Relaxed structures: In2Ga2PSbAs2

In In2Ga2PSbAs2, every Ga atom was replaced by B or Al. Each began in the structure of In2Ga2PSbAs2, and the atoms and the lattice relaxed within its symmetry.

In2Al2PSbAs2 (C2), held on the lattice of In2Ga2PSbAs2, relaxed in PBE (VASP):
{"group": "C2", "cell": {"a": 13.324, "b": 6.041, "c": 6.041, "beta": 116.42}, "sites": [["Al", "4c", 0.1276, 0.7329, 0.3976], ["As", "4c", 0.2499, 0.999, 0.7244], ["In", "4c", 0.1264, 0.2683, 0.8614], ["P", "2b", 0, 0.5261, 0.5], ["Sb", "2a", 0, 0.9735, 0]]}
